Tetragonal Rb2NaFe2F7 from first principles

The starting structure is that of RbK2Mn2F7 (I4/mmm), with Mn replaced by Fe, Rb replaced by Na, and K replaced by Rb.

VASP relaxed the atoms and the lattice in PBE+U, with PBE PAW potentials (F, Na_pv, Fe_pv, Rb_sv), a 520 eV cutoff, Gaussian smearing of 0.05 eV, U = 5.3 eV on Fe d and 4×4×4 k-points along the computed cell's own vectors. r2SCAN was run once at that geometry, with no U, from the same starting spins. The spins are collinear and spin–orbit coupling is left out, so no moment has an orbital part. An atom's moment is the part within a sphere round it, so the atoms' moments needn't add up to the cell's. In a test, such moments on V to Ni lay typically 0.2 to 0.4 μB from measured ordered moments. In a test, a search of spin orders like the one below ended with antiparallel spins for three in four known antiferromagnets, and with parallel ones for seven in eight ferromagnets.

Computing times, on virtual CPUs of a shared Intel Xeon server
Method | k-points | Work | Runs | Total CPU time
PBE+U (VASP) | 4×4×4 | 1 cell of 24 atoms, relaxed | 9 | 7.2 h
r2SCAN (VASP) | 4×4×4 | 1 cell of 24 atoms, fixed geometry | 1 | 3.4 h
A total includes any relaxation, mostly from another method's geometry, and further runs for band edges, spin states, other properties or references, whose cells and meshes can differ.

A machine-learned potential finds that the relaxed structure, once disturbed, distorts and gains about 7 meV per atom or more. The PBE+U formation energy is against the pure elements, each relaxed by the same method but with no U on Fe. It includes the fitted corrections of Wang et al. (2021) that the Materials Project uses: −0.462 eV for each F and −2.256 eV for each Fe. In a test on known compounds, such values lay typically 0.05 eV per atom from measured enthalpies, and over 0.18 in one case of ten. It doesn't show whether the crystal is stable against other compounds.

The crystal is tetragonal (I4/mmm). Its 24-atom cell in POSCAR format:
Rb2NaFe2F7
1.0
4.2397 4.2397 0
-4.2397 4.2397 0
2.1199 -2.1199 10.8697
F Na Fe Rb
14 2 4 4
Direct
0.75 0.6618 0.8236
0.25 0.6618 0.8236
0.5 0.6867 0.3735
0.5 0.3133 0.6265
0 0 0
0.75 0.3382 0.1764
0.25 0.3382 0.1764
0.25 0.1618 0.8236
0.75 0.1618 0.8236
0 0.1867 0.3735
0 0.8133 0.6265
0.5 0.5 0
0.25 0.8382 0.1764
0.75 0.8382 0.1764
0.5 0 0
0 0.5 0
0.5 0.4074 0.8148
0.5 0.5926 0.1852
0 0.9074 0.8148
0 0.0926 0.1852
0.5 0.8187 0.6374
0.5 0.1813 0.3626
0 0.3187 0.6374
0 0.6813 0.3626

Spin moments in μB, in the same order of atoms:
PBE+U: 0.00 0.00 −0.03 0.03 0.00 0.00 0.00 0.00 0.00 0.03 −0.03 0.00 0.00 0.00 0.00 0.00 3.76 −3.76 −3.76 3.76 0.00 0.00 0.00 0.00
r2SCAN: 0.00 0.00 −0.05 0.05 0.00 0.00 0.00 0.00 0.00 0.05 −0.05 0.00 0.00 0.00 0.00 0.00 3.66 −3.66 −3.66 3.66 0.00 0.00 0.00 0.00

Property | Method and value
Net spin moment of the 24-atom cell | PBE+U gives 0.00 μB, r2SCAN gives 0.00 μB
Formation energy | PBE+U gives −2.779 eV/atom
Volume | PBE+U gives 16.28 Å³ per atom

In PBE+U the state given has antiparallel spins that cancel, and a gap at the computed k-points. Its spins started with sizes of 5 μB on Fe. The cell was doubled to hold this order. The crystal was first relaxed from a start with parallel spins, and two other patterns of signs were then tried at that geometry. The lower lay 22 meV per atom of Fe below the first state, so it was relaxed in its turn and is the one given. The first had parallel spins, with a net moment of 16.00 μB for this cell. An order that wasn't tried may lie lower. The relaxation kept the symmetry of the atoms and their starting spins. Any distortions of under 0.02 Å were then averaged out.